Relaxed structures: LaAu4Ga3

One point defect at a time was put into LaAu4Ga3: Au-on-Ga antisite (8-fold site); Ga-on-Au antisite; Au interstitial. The perfect cell has 32 atoms. Its lattice was held, and the atoms relaxed.

A neutral Au-on-Ga antisite (8-fold site) in LaAu4Ga3 (P4/mmm), 32-atom cell, relaxed in r2SCAN:
{"group": "I4/mmm", "cell": {"a": 8.98, "c": 15.953}, "sites": [["Au", "2a", 0, 0, 0], ["Au", "16n", 0, 0.2467, 0.4084], ["Au", "16n", 0, 0.2611, 0.0937], ["Ga", "2b", 0, 0, 0.5], ["Ga", "4c", 0, 0.5, 0], ["Ga", "16m", 0.2495, 0.2495, 0.3283], ["La", "4d", 0, 0.5, 0.25], ["La", "4e", 0, 0, 0.2454]]}

A neutral Au-on-Ga antisite (8-fold site) in LaAu4Ga3 (P4/mmm), 32-atom cell, relaxed in PBEsol:
{"group": "I4/mmm", "cell": {"a": 8.871, "c": 15.924}, "sites": [["Au", "2a", 0, 0, 0], ["Au", "16n", 0, 0.2473, 0.4089], ["Au", "16n", 0, 0.2599, 0.0932], ["Ga", "2b", 0, 0, 0.5], ["Ga", "4c", 0, 0.5, 0], ["Ga", "16m", 0.2494, 0.2494, 0.3275], ["La", "4d", 0, 0.5, 0.25], ["La", "4e", 0, 0, 0.2459]]}

A neutral Ga-on-Au antisite in LaAu4Ga3 (P4/mmm), 32-atom cell, relaxed in r2SCAN:
32
Lattice="0 8.9799 0 -8.9799 0 0 4.4899 4.4899 7.9763" pbc="T T T"
La 0 4.485 0.026
La 0 8.984 0.026
Ga -6.733 6.735 1.223
Ga -2.247 6.735 1.223
Ga -6.76 2.245 1.259
Ga -2.22 2.245 1.259
Au -4.49 2.245 2.506
Au -6.748 4.499 2.527
Au -2.232 4.499 2.527
Au -4.49 6.735 2.498
Au 0 6.735 2.512
Au -6.748 8.971 2.527
Au -2.232 8.971 2.527
Ga 0 2.245 2.637
Ga -4.49 4.491 3.964
Ga 0 4.543 4.022
Ga 0 8.927 4.022
Ga -4.49 8.979 3.964
Au 0 11.225 5.35
Au -4.49 6.735 5.438
Au -4.49 11.225 5.449
Au -2.274 4.511 5.455
Au 2.274 4.511 5.455
Au 0 6.735 5.497
Au -2.274 8.959 5.455
Au 2.274 8.959 5.455
Ga -2.227 11.225 6.701
Ga 2.227 11.225 6.701
Ga -2.265 6.735 6.755
Ga 2.265 6.735 6.755
La 0 4.496 7.955
La 0 8.974 7.955

A neutral Ga-on-Au antisite in LaAu4Ga3 (P4/mmm), 32-atom cell, relaxed in PBEsol:
32
Lattice="0 8.8709 0 -8.8709 0 0 4.4354 4.4354 7.9619" pbc="T T T"
La 0 4.43 0.023
La 0 8.877 0.023
Ga -6.668 2.218 1.244
Ga -2.203 2.218 1.244
Ga -6.649 6.653 1.212
Ga -2.222 6.653 1.212
Au -4.435 2.218 2.516
Au -6.668 4.443 2.529
Au -2.203 4.443 2.529
Au -4.435 6.653 2.507
Au 0 6.653 2.509
Au -6.668 8.863 2.529
Au -2.203 8.863 2.529
Ga 0 2.218 2.62
Ga -4.435 4.434 3.961
Ga 0 4.492 4.015
Ga 0 8.814 4.015
Ga -4.435 8.873 3.961
Au 0 11.089 5.334
Au -2.241 4.453 5.437
Au 2.241 4.453 5.437
Au -4.435 6.653 5.421
Au -2.241 8.853 5.437
Au 2.241 8.853 5.437
Au -4.435 11.089 5.437
Au 0 6.653 5.482
Ga -2.239 6.653 6.749
Ga 2.239 6.653 6.749
Ga -2.198 11.089 6.702
Ga 2.198 11.089 6.702
La 0 4.439 7.943
La 0 8.867 7.943

A neutral Au interstitial in LaAu4Ga3 (P4/mmm), 32-atom cell, relaxed in r2SCAN:
{"group": "I4/mmm", "cell": {"a": 8.98, "c": 15.953}, "sites": [["Au", "2b", 0, 0, 0.5], ["Au", "16n", 0, 0.2481, 0.0926], ["Au", "16n", 0, 0.2608, 0.4057], ["Ga", "4e", 0, 0, 0.1733], ["Ga", "4e", 0, 0, 0.3277], ["Ga", "8g", 0, 0.5, 0.1736], ["Ga", "8h", 0.2457, 0.2457, 0], ["La", "8f", 0.25, 0.25, 0.25]]}

A neutral Au interstitial in LaAu4Ga3 (P4/mmm), 32-atom cell, relaxed in PBEsol:
{"group": "I4/mmm", "cell": {"a": 8.871, "c": 15.924}, "sites": [["Au", "2b", 0, 0, 0.5], ["Au", "16n", 0, 0.2483, 0.0921], ["Au", "16n", 0, 0.2609, 0.4061], ["Ga", "4e", 0, 0, 0.1739], ["Ga", "4e", 0, 0, 0.3272], ["Ga", "8g", 0, 0.5, 0.1744], ["Ga", "8h", 0.2464, 0.2464, 0], ["La", "8f", 0.25, 0.25, 0.25]]}
